Relaxed structures: Tl2ReCl2Br4

Films of Tl2ReCl2Br4 with (110) faces were cut to different thicknesses. Each has the bulk's composition, and bare surfaces. Indices refer to the conventional cell of the ordered crystal (C2/m). The in-plane lattice was held at the bulk's, and all atoms relaxed.

The (110) surface of Tl2ReCl2Br4 (C2/m), 5.7 Å film, spin-polarized, not the ground state, relaxed in HSE06:
9
Lattice="7.2976 -0.0652 0 -3.3341 6.5128 0 0 0 16.1367" pbc="T T F"
Br 3.119 0.303 6.544
Br 5.318 3.105 6.662
Cl 1.903 3.539 6.742
Tl 6.886 0.007 7.1
Re 3.394 2.289 8.068
Tl -0.098 4.57 9.037
Cl 4.885 1.038 9.394
Br 1.47 1.473 9.475
Br 3.669 4.274 9.593

The (110) surface of Tl2ReCl2Br4 (C2/m), 5.7 Å film, spin-polarized, not the ground state, relaxed in PBEsol:
9
Lattice="6.9895 0.0001 0 -3.1368 6.3287 0 0 0 16.1367" pbc="T T F"
Br 2.978 0.304 6.54
Br 5.209 3.052 6.695
Cl 1.834 3.542 6.734
Tl 6.596 0.02 7.126
Re 3.271 2.264 8.068
Tl -0.054 4.508 9.011
Cl 4.709 0.986 9.402
Br 1.333 1.476 9.442
Br 3.564 4.223 9.597

The (110) surface of Tl2ReCl2Br4 (C2/m), 5.7 Å film, spin-polarized, not the ground state, relaxed in r2SCAN:
9
Lattice="7.1556 -0.0388 0 -3.2465 6.4228 0 0 0 16.1367" pbc="T T F"
Br 3.095 0.283 6.532
Br 5.256 3.126 6.667
Cl 1.83 3.508 6.735
Tl 6.75 0.009 7.076
Re 3.336 2.273 8.068
Tl -0.077 4.538 9.06
Cl 4.842 1.038 9.401
Br 1.416 1.42 9.47
Br 3.578 4.263 9.604

The (110) surface of Tl2ReCl2Br4 (C2/m), 17.2 Å film, spin-polarized, not the ground state, relaxed in HSE06:
27
Lattice="7.2976 -0.0652 0 -3.3341 6.5128 0 0 0 27.6309" pbc="T T F"
Br 3.142 0.336 6.259
Br 5.369 3.137 6.417
Cl 1.941 3.583 6.513
Tl 6.902 -0.001 6.795
Re 3.441 2.3 7.777
Cl 4.929 1.025 9.097
Tl -0.087 4.575 9.072
Br 1.528 1.471 9.214
Br 3.721 4.255 9.361
Br -0.808 2.74 12.201
Br 1.39 5.53 12.423
Tl 2.987 2.361 12.496
Cl -2.026 5.96 12.591
Re -0.509 4.642 13.815
Cl 1.007 3.325 15.04
Tl 6.626 0.346 15.135
Br 4.889 3.689 15.208
Br 3.124 0.032 15.43
Br 2.558 4.965 18.27
Br 0.788 1.301 18.417
Cl 4.684 1.682 18.534
Tl -0.932 4.71 18.559
Re 6.172 0.407 19.854
Tl 2.711 2.708 20.836
Cl 4.338 5.637 21.117
Br 0.91 6.083 21.214
Br -0.826 2.436 21.372

The (110) surface of Tl2ReCl2Br4 (C2/m), 17.2 Å film, spin-polarized, not the ground state, relaxed in PBEsol:
27
Lattice="6.9895 0.0001 0 -3.1368 6.3287 0 0 0 27.6309" pbc="T T F"
Br 3.063 0.294 6.512
Br 5.309 3.069 6.701
Cl 1.907 3.547 6.741
Tl 3.524 6.318 7.075
Re 3.362 2.252 8.018
Tl 0.016 4.5 9.269
Cl 4.799 0.966 9.358
Br 1.437 1.446 9.422
Br 3.64 4.185 9.602
Br -0.744 2.621 12.23
Br 1.475 5.372 12.459
Tl 2.874 2.28 12.558
Cl -1.912 5.846 12.557
Re -0.447 4.527 13.815
Tl 6.357 0.447 15.073
Cl 1.017 3.209 15.074
Br 4.62 3.683 15.172
Br 2.986 0.105 15.401
Br 2.455 4.87 18.029
Br 0.805 1.28 18.209
Cl 4.432 1.761 18.273
Tl -0.911 4.554 18.362
Re 5.869 0.475 19.613
Tl 2.57 2.737 20.556
Cl 4.187 5.508 20.89
Br 0.785 5.986 20.929
Br -0.821 2.432 21.119

The (110) surface of Tl2ReCl2Br4 (C2/m), 17.2 Å film, spin-polarized, not the ground state, relaxed in r2SCAN:
27
Lattice="7.1556 -0.0388 0 -3.2465 6.4228 0 0 0 27.6309" pbc="T T F"
Br 3.159 0.299 6.357
Br 5.338 3.15 6.547
Cl 1.893 3.533 6.621
Tl 6.789 -0.02 6.894
Re 3.411 2.267 7.889
Cl 4.912 1.009 9.224
Tl -0.033 4.541 9.213
Br 1.5 1.393 9.317
Br 3.647 4.222 9.495
Br -0.74 2.67 12.196
Br 1.421 5.503 12.437
Tl 2.937 2.306 12.485
Cl -2.008 5.881 12.568
Re -0.483 4.585 13.815
Tl 6.499 0.402 15.146
Cl 1.041 3.288 15.063
Br 4.769 3.628 15.194
Br 3.02 0.076 15.435
Br 2.542 4.909 18.136
Br 0.78 1.354 18.314
Cl 4.523 1.699 18.407
Tl -0.934 4.628 18.418
Re 6.025 0.441 19.742
Tl 2.646 2.728 20.737
Cl 4.296 5.598 21.01
Br 0.851 5.981 21.084
Br -0.879 2.448 21.274

The (110) surface of Tl2ReCl2Br4 (C2/m), 23.0 Å film, spin-polarized, not the ground state, relaxed in HSE06:
36
Lattice="7.2976 -0.0652 0 -3.3341 6.5128 0 0 0 33.3781" pbc="T T F"
Br 3.207 0.354 6.109
Br 5.428 3.16 6.27
Cl 1.998 3.597 6.362
Tl 6.957 0.01 6.643
Re 3.5 2.318 7.628
Cl 4.993 1.049 8.948
Tl -0.029 4.588 8.926
Br 1.588 1.484 9.065
Br 3.771 4.275 9.213
Br -0.753 2.813 12.02
Tl 3.027 2.386 12.332
Br 1.413 5.62 12.302
Cl -2.009 6.004 12.489
Re -0.471 4.679 13.677
Cl 1.065 3.353 14.871
Tl 6.653 0.372 15.068
Br 4.946 3.667 15.063
Br 3.136 0.038 15.336
Br 2.573 5.022 18.042
Br 0.763 1.394 18.315
Tl -0.944 4.689 18.31
Cl 4.645 1.708 18.507
Re 6.18 0.382 19.701
Cl 4.385 5.569 20.889
Tl 2.683 2.674 21.046
Br 0.962 5.953 21.076
Br -0.836 2.313 21.358
Br 1.938 0.786 24.165
Br 4.121 3.577 24.313
Cl 0.717 4.012 24.43
Tl 5.739 0.472 24.452
Re 2.209 2.743 25.75
Tl -1.248 5.05 26.735
Cl 3.712 1.464 27.016
Br 0.281 1.9 27.108
Br 2.502 4.707 27.269

The (110) surface of Tl2ReCl2Br4 (C2/m), 23.0 Å film, spin-polarized, not the ground state, relaxed in PBEsol:
36
Lattice="6.9895 0.0001 0 -3.1368 6.3287 0 0 0 33.3781" pbc="T T F"
Br 3.101 0.371 6.503
Br 5.347 3.147 6.702
Cl 1.944 3.622 6.739
Tl 6.696 0.061 7.068
Re 3.399 2.324 8.013
Tl 0.052 4.566 9.278
Cl 4.835 1.035 9.353
Br 1.476 1.511 9.415
Br 3.673 4.254 9.6
Br -0.691 2.673 12.196
Tl 2.918 2.308 12.531
Br 1.515 5.432 12.467
Cl -1.874 5.883 12.571
Re -0.401 4.554 13.807
Cl 1.069 3.225 15.048
Tl 6.397 0.459 15.12
Br 4.676 3.672 15.158
Br 3.017 0.111 15.422
Br 2.496 4.879 17.956
Br 0.837 1.318 18.22
Cl 4.444 1.765 18.33
Tl -0.884 4.531 18.258
Re 5.914 0.436 19.571
Tl 2.595 2.682 20.848
Cl 4.25 5.436 20.808
Br 0.861 5.887 20.911
Br -0.786 2.317 21.182
Br 1.84 0.736 23.778
Br 4.037 3.479 23.963
Cl 0.678 3.955 24.025
Tl 5.461 0.424 24.101
Re 2.114 2.666 25.365
Tl -1.183 4.929 26.31
Cl 3.569 1.368 26.639
Br 0.166 1.843 26.676
Br 2.412 4.619 26.875

The (110) surface of Tl2ReCl2Br4 (C2/m), 23.0 Å film, spin-polarized, not the ground state, relaxed in r2SCAN:
36
Lattice="7.1556 -0.0388 0 -3.2465 6.4228 0 0 0 33.3781" pbc="T T F"
Br 3.196 0.338 6.279
Br 5.375 3.19 6.47
Cl 1.929 3.57 6.545
Tl 6.826 0.017 6.816
Re 3.448 2.305 7.812
Cl 4.95 1.047 9.145
Tl 0.003 4.579 9.136
Br 1.537 1.429 9.24
Br 3.683 4.26 9.418
Br -0.703 2.706 12.111
Tl 2.968 2.331 12.402
Br 1.451 5.542 12.365
Cl -1.979 5.91 12.504
Re -0.448 4.611 13.739
Cl 1.081 3.312 14.98
Tl 6.532 0.421 15.105
Br 4.81 3.638 15.121
Br 3.049 0.096 15.37
Br 2.567 4.924 18.008
Br 0.806 1.382 18.257
Tl -0.916 4.599 18.273
Cl 4.536 1.708 18.398
Re 6.064 0.409 19.639
Cl -2.807 5.572 20.875
Tl 2.648 2.689 20.976
Br 0.918 5.901 21.013
Br -0.837 2.352 21.267
Br 1.934 0.76 23.961
Br 4.079 3.591 24.138
Tl 5.613 0.441 24.242
Cl 0.666 3.973 24.233
Re 2.168 2.715 25.567
Tl -1.209 5.002 26.563
Cl 3.687 1.45 26.833
Br 0.241 1.83 26.908
Br 2.42 4.682 27.099

The (110) surface of Tl2ReCl2Br4 (C2/m), 23.0 Å film, spin-polarized, not the ground state, relaxed in r2SCAN+rVV10:
36
Lattice="7.0275 -0.0264 0 -3.1777 6.327 0 0 0 33.3781" pbc="T T F"
Br 3.136 0.29 6.433
Br 5.284 3.151 6.636
Cl 1.847 3.502 6.694
Tl 6.688 -0.001 6.949
Re 3.365 2.252 7.967
Cl 4.863 1.012 9.313
Tl -0.023 4.506 9.317
Br 1.464 1.363 9.385
Br 3.582 4.2 9.574
Br -0.673 2.606 12.192
Br 1.461 5.452 12.433
Tl 2.923 2.276 12.46
Cl -1.96 5.799 12.524
Re -0.441 4.529 13.794
Tl 6.395 0.429 15.149
Cl 1.075 3.259 15.067
Br 4.685 3.577 15.16
Br 2.965 0.127 15.4
Br 2.559 4.832 17.978
Br 0.839 1.381 18.218
Tl -0.871 4.53 18.229
Cl 4.449 1.699 18.311
Re 5.966 0.429 19.584
Tl 2.601 2.683 20.918
Cl -2.721 5.513 20.854
Br 0.885 5.833 20.945
Br -0.83 2.378 21.186
Br 1.942 0.758 23.804
Br 4.061 3.595 23.993
Tl 5.547 0.453 24.061
Cl 0.661 3.947 24.065
Re 2.159 2.706 25.411
Tl -1.164 4.96 26.429
Cl 3.677 1.457 26.684
Br 0.24 1.808 26.742
Br 2.389 4.669 26.945
